Relaxed structures: CaPbHf2O6

In CaPbHf2O6, every Ca atom was replaced by Sr, Sn or Ba. Each began in the structure of CaPbHf2O6, and the atoms and the lattice relaxed within its symmetry.

SrPbHf2O6 (Amm2), relaxed in PBEsol (VASP):
{"group": "Amm2", "cell": {"a": 4.122, "b": 8.159, "c": 8.145}, "sites": [["Hf", "4e", 0.5, 0.2485, 0.7549], ["O", "2b", 0.5, 0, 0.3095], ["O", "2b", 0.5, 0, 0.7332], ["O", "4d", 0, 0.2341, 0.2721], ["O", "4e", 0.5, 0.2024, 0.0116], ["Pb", "2a", 0, 0, 0.4775], ["Sr", "2a", 0, 0, 0.9945]]}

SnPbHf2O6 (Amm2), relaxed in PBEsol (VASP):
{"group": "Amm2", "cell": {"a": 4.088, "b": 8.165, "c": 8.253}, "sites": [["Hf", "4e", 0.5, 0.247, 0.2518], ["O", "2b", 0.5, 0, 0.2504], ["O", "2b", 0.5, 0, 0.8155], ["O", "4d", 0, 0.2163, 0.7765], ["O", "4e", 0.5, 0.2103, 0.5127], ["Pb", "2a", 0, 0, 0.4912], ["Sn", "2a", 0, 0, 0.9528]]}

SrPbHf2O6 (Amm2), held on the lattice of CaPbHf2O6, relaxed in PBEsol (VASP):
{"group": "Amm2", "cell": {"a": 4.085, "b": 8.047, "c": 8.135}, "sites": [["Hf", "4e", 0.5, 0.2499, 0.7536], ["O", "2b", 0.5, 0, 0.3141], ["O", "2b", 0.5, 0, 0.7305], ["O", "4d", 0, 0.2344, 0.2722], ["O", "4e", 0.5, 0.2004, 0.011], ["Pb", "2a", 0, 0, 0.4822], ["Sr", "2a", 0, 0, 0.9915]]}
